Orthorhombic In2Ga4AlP7 from first principles

The starting structure is that of GaP (F-43m), with 1/7 of the Ga replaced by Al and 2/7 of the Ga replaced by In in one ordered arrangement.

How was it computed?
The geometry is from PBEsol (VASP, 520 eV cutoff) under symmetry constraints. Single-point runs followed with the hybrid PBE0 (VASP). Values from the machine-learned potential PET-OMat-S+D3(BJ) follow a separate relaxation.

Computing times, on virtual CPUs of a shared server
Method | k-points | One run
PBEsol (VASP) | 6×6×6 | 2 min on 6 CPUs
r2SCAN (VASP) | 6×6×6 | 14 min on 6 CPUs
PBE0 (VASP) | 3×3×3 | 4.4 min on 16 CPUs
PET-OMat-S+D3(BJ) | n/a | under 1 s on 1 CPU
One run is the wall time to compute the 14-atom cell from scratch, at fixed geometry with those k-points, plus any analysis of its bands, orbitals and charges, which differs between methods.

The formation energy's elemental references include orthorhombic P.

What does the calculation predict?
Property | Method and value
Band gap (eV) | PBEsol gives 1.25, PBE0 gives 2.79
Formation energy (eV/atom) | PBEsol gives −0.352, PET-OMat-S+D3(BJ) gives −0.351
Volume per atom (Å³) | PBEsol gives 21.58, PET-OMat-S+D3(BJ) gives 21.62
Bulk modulus (GPa) | PET-OMat-S+D3(BJ) gives 77

In PBEsol the gap is direct; the valence edge is mainly P p.

What is known of its stability?
At 0 K, PET-OMat-S+D3(BJ) finds no imaginary vibration in a supercell of 56 atoms.

Where are the atoms?
The crystal is orthorhombic (Imm2). Its primitive cell in extended XYZ format, in Å:
14
Lattice="0 -3.9306 0 -3.9333 0 0 -1.9666 -1.9653 -19.5379" pbc="T T T"
Al -1.967 -1.965 -14.206
P -1.967 -3.931 -3.996
P -3.933 -1.965 -6.646
P -1.967 -3.931 -9.765
P -3.933 -1.965 -12.886
P -1.967 -3.931 -15.545
P -3.933 -1.965 -18.213
P -3.933 -1.965 -1.335
Ga -3.933 -3.931 -0.004
Ga -1.967 -1.965 -2.665
Ga -3.933 -3.931 -5.328
Ga -3.933 -3.931 -16.881
In -1.967 -1.965 -8.211
In -3.933 -3.931 -11.316